Crystal record: Ti6VRh5 (Cmmm)

The starting structure is a calculated one from the Alexandria database (agm006068071).

How was it computed?
r2SCAN: meta-GGA DFT (our DFT code), gave the structure
HSE06: hybrid DFT (our DFT code), at the r2SCAN geometry
PBEsol: plane-wave DFT (our DFT code), relaxed for itself

Computing times, on virtual CPUs of a shared AMD EPYC server
Method | k-points | One run
r2SCAN (our DFT code) | 8×8×5 | 93 s on 1 CPU
r2SCAN (VASP) | 8×8×5 | not given
PBEsol (our DFT code) | 8×8×5 | 63 s on 1 CPU
r2SCAN+SOC (our DFT code) | 8×8×5 | 1.8 min on 4 CPUs
HSE06 (our DFT code) | 8×8×5 | 65 s on 12 CPUs
PBEsol+DMFT (w2dynamics) | 8×6×8 | not given
One run is the wall time to compute the 12-atom cell from scratch, at fixed geometry with those k-points, plus any analysis of its bands, orbitals and charges, which differs between methods. DMFT's k-points and times are for primitive cells, which can have fewer atoms, and one run covers its bands and all the iterations of its loop.

HSE06 tends to make a metal's bands too wide and its moments too large, so a GGA is often nearer to measurement. The density of states is a broadened average over interpolated bands, and can be 20% or more from the value at the Fermi level itself.

Where are the atoms?
The crystal is orthorhombic (Cmmm). Its primitive cell in extended XYZ format, in Å:
12
Lattice="2.1608 -6.4739 0 2.1608 6.4739 0 0 0 6.2714" pbc="T T T"
Ti 0 0 1.536
Ti 0 0 4.736
Ti 2.161 -2.12 1.547
Ti 2.161 2.12 4.725
Ti 2.161 2.12 1.547
Ti 2.161 -2.12 4.725
V 2.161 0 0
Rh 2.161 0 3.136
Rh 2.161 -4.29 0
Rh 2.161 4.29 0
Rh 2.161 -4.309 3.136
Rh 2.161 4.309 3.136

What is known of its stability?
At 0 K, PBEsol finds no imaginary vibration at the zone centre.

What does the calculation predict?
Formation energy (eV/atom): r2SCAN gives −0.739, PBEsol gives −0.692
Volume per atom (Å³): r2SCAN gives 14.62, PBEsol gives 14.33
Bulk modulus (GPa): PBEsol gives 202
Density of states within 0.4 eV of E_F (states/eV per atom): r2SCAN gives 0.85, HSE06 gives 0.57, PBEsol gives 0.90
Shear modulus (GPa): PBEsol gives 62
Debye temperature from elasticity (K): PBEsol gives 379

It has no band gap in r2SCAN, and the states at the Fermi level are mainly Ti d and Rh d. It has none in HSE06 either. Dynamical mean-field theory (PBEsol+DMFT in w2dynamics; U = 4.5 eV and J = 0.67 eV on Rh d; U = 3.7 eV and J = 0.57 eV on Ti d; U = 4.9 eV and J = 0.64 eV on V d) describes the paramagnet at 600 K. Such results depend on U and J. The paramagnet is a Fermi liquid. It has a mass enhancement of 1.2 and no large unscreened d moment.